Crystal record: Sr2Fe2As3 (C2/m)

The starting structure is that of Eu2Zn2As3 (C2/m), with Zn replaced by Fe, and Eu replaced by Sr.

Method
VASP relaxed the atoms and the lattice in PBE, with PBE PAW potentials (Fe_pv, As, Sr_sv), a 520 eV cutoff, Gaussian smearing of 0.1 eV and 7×7×7 k-points along the computed cell's own vectors. The spins are collinear and spin–orbit coupling is left out, so no moment has an orbital part. An atom's moment is the part within a sphere round it, so the atoms' moments needn't add up to the cell's. In a test, such moments on V to Ni lay typically 0.2 to 0.4 μB from measured ordered moments. In a test, a search of spin orders like the one below ended with antiparallel spins for three in four known antiferromagnets, and with parallel ones for seven in eight ferromagnets.

Computing times, on virtual CPUs of a shared Intel Xeon server
Method | k-points | Work | Runs | Total CPU time
PBE (VASP) | 7×7×7 | 1 cell of 14 atoms, relaxed | 9 | 18 h
A total includes any relaxation, mostly from another method's geometry, and further runs for band edges, spin states, other properties or references, whose cells and meshes can differ.

The PBE formation energy is against the pure elements, each relaxed by the same method, and has no fitted corrections. In a test on known compounds, such values lay typically 0.05 eV per atom from measured enthalpies, and over 0.18 in one case of ten. It doesn't show whether the crystal is stable against other compounds.

Structure
The crystal is monoclinic (C2/m). Its 14-atom cell in fractional coordinates:
a, b, c = 4.105, 8.313, 10.086 Å; α, β, γ = 78.97°, 101.74°, 104.29°
Fe 0.9674 0.2547 0.6801
Fe 0.0326 0.7453 0.3199
Fe 0.5763 0.5072 0.6453
Fe 0.4237 0.4928 0.3547
As 0.9272 0.0054 0.8489
As 0.0728 0.9946 0.1511
As 0.8568 0.4947 0.2188
As 0.1432 0.5053 0.7812
As 0.5949 0.7347 0.4551
As 0.4051 0.2653 0.5449
Sr 0.7323 0.1218 0.3428
Sr 0.2677 0.8782 0.6572
Sr 0.6062 0.2541 0.9582
Sr 0.3938 0.7459 0.0418

Spin moments in μB, in the same order of atoms:
PBE: 2.42 −2.42 −2.29 2.29 0.06 −0.06 0.00 0.00 0.02 −0.02 −0.01 0.01 0.00 0.00

Results
Property | Method and value
Net spin moment of the 14-atom cell | PBE gives 0.00 μB
Formation energy | PBE gives −0.597 eV/atom
Volume | PBE gives 23.06 Å³ per atom

In PBE the state given has antiparallel spins that cancel, and no gap or one of under 0.1 eV. Its spins started with sizes of 3 μB on Fe. The crystal was first relaxed from a start with parallel spins, and two other patterns of signs were then tried at that geometry. The lower lay 61 meV per atom of Fe below the first state, so it was relaxed in its turn and is the one given. The first had parallel spins, with a net moment of 8.68 μB for this cell. An order that wasn't tried may lie lower. The relaxation kept the symmetry of the atoms and their starting spins. Any distortions of under 0.02 Å were then averaged out.